Relaxed structures: Ta2TiMoS8

Biaxial strain was applied to Ta2TiMoS8 in the (010) plane. Positive strain is tensile. Indices refer to the conventional cell of the ordered crystal (Pmm2). On the hexagonal axes of the simpler crystal in which Ti and Mo aren't told apart, (010) is of the type {0001}. The atoms and the rest of the lattice relaxed, so that the only stress is the imposed one.

Ta2TiMoS8 (Pmm2), relaxed in rev-vdW-DF2 (VASP):
{"group": "Pmm2", "cell": {"a": 3.268, "b": 12.146, "c": 5.715}, "sites": [["Mo", "1d", 0.5, 0.5, 0.6654], ["S", "2g", 0, 0.1298, 0.167], ["S", "2g", 0, 0.3748, 0.8282], ["S", "2h", 0.5, 0.1306, 0.6676], ["S", "2h", 0.5, 0.3744, 0.334], ["Ta", "1a", 0, 0, 0.8336], ["Ta", "1c", 0.5, 0, 0.3365], ["Ti", "1b", 0, 0.5, 0.1708]]}

Ta2TiMoS8 (Pmm2), relaxed in optB88-vdW (CP2K):
{"group": "Pmm2", "cell": {"a": 3.29, "b": 12.213, "c": 5.741}, "sites": [["Mo", "1d", 0.5, 0.5, 0.6649], ["S", "2g", 0, 0.1288, 0.1669], ["S", "2g", 0, 0.3753, 0.8294], ["S", "2h", 0.5, 0.1292, 0.6672], ["S", "2h", 0.5, 0.3748, 0.3335], ["Ta", "1a", 0, 0, 0.8337], ["Ta", "1c", 0.5, 0, 0.3351], ["Ti", "1b", 0, 0.5, 0.1723]]}

Ta2TiMoS8 (Pmm2), -0.5% biaxial strain in the (010) plane, relaxed in r2SCAN+D3(BJ) (VASP):
{"group": "Pmm2", "cell": {"a": 3.256, "b": 12.2, "c": 5.701}, "sites": [["Mo", "1d", 0.5, 0.5, 0.6648], ["S", "2g", 0, 0.1268, 0.1651], ["S", "2g", 0, 0.3764, 0.8288], ["S", "2h", 0.5, 0.1301, 0.6686], ["S", "2h", 0.5, 0.3754, 0.3343], ["Ta", "1a", 0, 0, 0.8272], ["Ta", "1c", 0.5, 0, 0.3412], ["Ti", "1b", 0, 0.5, 0.1734]]}

Ta2TiMoS8 (Pmm2), -0.5% biaxial strain in the (010) plane, relaxed in rev-vdW-DF2 (VASP):
{"group": "Pmm2", "cell": {"a": 3.252, "b": 12.182, "c": 5.686}, "sites": [["Mo", "1d", 0.5, 0.5, 0.6651], ["S", "2g", 0, 0.13, 0.1671], ["S", "2g", 0, 0.3748, 0.8284], ["S", "2h", 0.5, 0.1306, 0.6676], ["S", "2h", 0.5, 0.3743, 0.3337], ["Ta", "1a", 0, 0, 0.8339], ["Ta", "1c", 0.5, 0, 0.3362], ["Ti", "1b", 0, 0.5, 0.1712]]}

Ta2TiMoS8 (Pmm2), -0.5% biaxial strain in the (010) plane, relaxed in optB88-vdW (CP2K):
{"group": "Pmm2", "cell": {"a": 3.273, "b": 12.233, "c": 5.712}, "sites": [["Mo", "1d", 0.5, 0.5, 0.6652], ["S", "2g", 0, 0.1288, 0.1664], ["S", "2g", 0, 0.3751, 0.8299], ["S", "2h", 0.5, 0.1296, 0.6671], ["S", "2h", 0.5, 0.3745, 0.3334], ["Ta", "1a", 0, 0, 0.8326], ["Ta", "1c", 0.5, 0, 0.3356], ["Ti", "1b", 0, 0.5, 0.1728]]}

Ta2TiMoS8 (Pmm2), +0.5% biaxial strain in the (010) plane, relaxed in r2SCAN+D3(BJ) (VASP):
{"group": "Pmm2", "cell": {"a": 3.288, "b": 12.159, "c": 5.758}, "sites": [["Mo", "1d", 0.5, 0.5, 0.6653], ["S", "2g", 0, 0.1264, 0.1655], ["S", "2g", 0, 0.3765, 0.8276], ["S", "2h", 0.5, 0.1297, 0.6693], ["S", "2h", 0.5, 0.3761, 0.3345], ["Ta", "1a", 0, 0, 0.8273], ["Ta", "1c", 0.5, 0, 0.3423], ["Ti", "1b", 0, 0.5, 0.1713]]}

Ta2TiMoS8 (Pmm2), +0.5% biaxial strain in the (010) plane, relaxed in rev-vdW-DF2 (VASP):
{"group": "Pmm2", "cell": {"a": 3.285, "b": 12.12, "c": 5.743}, "sites": [["Mo", "1d", 0.5, 0.5, 0.6656], ["S", "2g", 0, 0.1296, 0.167], ["S", "2g", 0, 0.3749, 0.8279], ["S", "2h", 0.5, 0.1304, 0.6676], ["S", "2h", 0.5, 0.3746, 0.3344], ["Ta", "1a", 0, 0, 0.8335], ["Ta", "1c", 0.5, 0, 0.3365], ["Ti", "1b", 0, 0.5, 0.1705]]}

Ta2TiMoS8 (Pmm2), +0.5% biaxial strain in the (010) plane, relaxed in optB88-vdW (CP2K):
{"group": "Pmm2", "cell": {"a": 3.306, "b": 12.182, "c": 5.77}, "sites": [["Mo", "1d", 0.5, 0.5, 0.6655], ["S", "2g", 0, 0.1283, 0.1661], ["S", "2g", 0, 0.3753, 0.8296], ["S", "2h", 0.5, 0.1295, 0.6671], ["S", "2h", 0.5, 0.3749, 0.3342], ["Ta", "1a", 0, 0, 0.8314], ["Ta", "1c", 0.5, 0, 0.3364], ["Ti", "1b", 0, 0.5, 0.1726]]}

Ta2TiMoS8 (Pmm2), +1% biaxial strain in the (010) plane, relaxed in r2SCAN+D3(BJ) (VASP):
{"group": "Pmm2", "cell": {"a": 3.305, "b": 12.14, "c": 5.787}, "sites": [["Mo", "1d", 0.5, 0.5, 0.6653], ["S", "2g", 0, 0.1261, 0.1657], ["S", "2g", 0, 0.3766, 0.8271], ["S", "2h", 0.5, 0.1295, 0.6696], ["S", "2h", 0.5, 0.3763, 0.3346], ["Ta", "1a", 0, 0, 0.8273], ["Ta", "1c", 0.5, 0, 0.3426], ["Ti", "1b", 0, 0.5, 0.1708]]}

Ta2TiMoS8 (Pmm2), +1% biaxial strain in the (010) plane, relaxed in rev-vdW-DF2 (VASP):
{"group": "Pmm2", "cell": {"a": 3.301, "b": 12.084, "c": 5.772}, "sites": [["Mo", "1d", 0.5, 0.5, 0.6658], ["S", "2g", 0, 0.1295, 0.167], ["S", "2g", 0, 0.3749, 0.8277], ["S", "2h", 0.5, 0.1304, 0.6677], ["S", "2h", 0.5, 0.3748, 0.3347], ["Ta", "1a", 0, 0, 0.8332], ["Ta", "1c", 0.5, 0, 0.3367], ["Ti", "1b", 0, 0.5, 0.1702]]}

Ta2TiMoS8 (Pmm2), +1% biaxial strain in the (010) plane, relaxed in optB88-vdW (CP2K):
{"group": "Pmm2", "cell": {"a": 3.322, "b": 12.149, "c": 5.798}, "sites": [["Mo", "1d", 0.5, 0.5, 0.6656], ["S", "2g", 0, 0.1282, 0.166], ["S", "2g", 0, 0.3753, 0.8294], ["S", "2h", 0.5, 0.1295, 0.6673], ["S", "2h", 0.5, 0.375, 0.3344], ["Ta", "1a", 0, 0, 0.8311], ["Ta", "1c", 0.5, 0, 0.3367], ["Ti", "1b", 0, 0.5, 0.1724]]}

Ta2TiMoS8 (Pmm2), +1% biaxial strain in the (010) plane, other dimensions held, relaxed in r2SCAN+D3(BJ) (VASP):
{"group": "Pmm2", "cell": {"a": 3.305, "b": 12.178, "c": 5.787}, "sites": [["Mo", "1d", 0.5, 0.5, 0.6653], ["S", "2g", 0, 0.1258, 0.1657], ["S", "2g", 0, 0.377, 0.8271], ["S", "2h", 0.5, 0.1292, 0.6696], ["S", "2h", 0.5, 0.3767, 0.3346], ["Ta", "1a", 0, 0, 0.8272], ["Ta", "1c", 0.5, 0, 0.3427], ["Ti", "1b", 0, 0.5, 0.1708]]}

Ta2TiMoS8 (Pmm2), +1% biaxial strain in the (010) plane, other dimensions held, relaxed in rev-vdW-DF2 (VASP):
{"group": "Pmm2", "cell": {"a": 3.301, "b": 12.15, "c": 5.772}, "sites": [["Mo", "1d", 0.5, 0.5, 0.6662], ["S", "2g", 0, 0.1288, 0.1665], ["S", "2g", 0, 0.3755, 0.828], ["S", "2h", 0.5, 0.1298, 0.6674], ["S", "2h", 0.5, 0.3754, 0.3351], ["Ta", "1a", 0, 0, 0.8325], ["Ta", "1c", 0.5, 0, 0.3365], ["Ti", "1b", 0, 0.5, 0.1707]]}

Ta2TiMoS8 (Pmm2), +1% biaxial strain in the (010) plane, other dimensions held, relaxed in optB88-vdW (CP2K):
{"group": "Pmm2", "cell": {"a": 3.322, "b": 12.214, "c": 5.798}, "sites": [["Mo", "1d", 0.5, 0.5, 0.665], ["S", "2g", 0, 0.1276, 0.1667], ["S", "2g", 0, 0.3759, 0.8288], ["S", "2h", 0.5, 0.1288, 0.6678], ["S", "2h", 0.5, 0.3756, 0.3338], ["Ta", "1a", 0, 0, 0.8318], ["Ta", "1c", 0.5, 0, 0.3372], ["Ti", "1b", 0, 0.5, 0.1717]]}
